Relaxed structures: SrCuZnAs2

The Zn and Cu atoms of SrCuZnAs2 were arranged in different patterns on the sites that they share. All patterns used one cell of 15 atoms with 6 of these sites, and the atoms and the lattice relaxed.

SrCuZnAs2 (F222), I-4m2 order, relaxed in r2SCAN (VASP):
{"group": "F222", "cell": {"a": 5.673, "b": 5.681, "c": 12.72}, "sites": [["As", "8g", 0, 0, 0.3677], ["Cu", "4c", 0.25, 0.25, 0.25], ["Sr", "4a", 0, 0, 0], ["Zn", "4d", 0.25, 0.25, 0.75]]}

SrCuZnAs2 (F222), I-4m2 order, relaxed in PBEsol (GPAW):
{"group": "F222", "cell": {"a": 5.676, "b": 5.689, "c": 12.233}, "sites": [["As", "8g", 0, 0, 0.3719], ["Cu", "4c", 0.25, 0.25, 0.25], ["Sr", "4a", 0, 0, 0], ["Zn", "4d", 0.25, 0.25, 0.75]]}

SrCuZnAs2 (F222), F222 order, relaxed in PBEsol (GPAW):
{"group": "F222", "cell": {"a": 5.686, "b": 12.163, "c": 17.145}, "sites": [["As", "8f", 0, 0.1269, 0], ["As", "16k", 0.007, 0.1291, 0.6663], ["Cu", "4d", 0.25, 0.25, 0.75], ["Cu", "8h", 0.25, 0.25, 0.5831], ["Sr", "4b", 0, 0, 0.5], ["Sr", "8g", 0, 0, 0.167], ["Zn", "4c", 0.25, 0.25, 0.25], ["Zn", "8h", 0.25, 0.25, 0.0817]]}

SrCuZnAs2 (C2), relaxed in PBEsol (GPAW):
{"group": "C2", "cell": {"a": 5.706, "b": 17.067, "c": 6.717, "beta": 114.9}, "sites": [["As", "4c", 0.1227, 0.8354, 0.2587], ["As", "4c", 0.1257, 0.4969, 0.2564], ["As", "4c", 0.1286, 0.1677, 0.2567], ["Cu", "2b", 0, 0.4152, 0.5], ["Cu", "2b", 0, 0.751, 0.5], ["Cu", "2b", 0, 0.9167, 0.5], ["Sr", "2a", 0, 0.3334, 0], ["Sr", "2a", 0, 0.6672, 0], ["Sr", "2a", 0, 0.9995, 0], ["Zn", "2b", 0, 0.0803, 0.5], ["Zn", "2b", 0, 0.2537, 0.5], ["Zn", "2b", 0, 0.5832, 0.5]]}
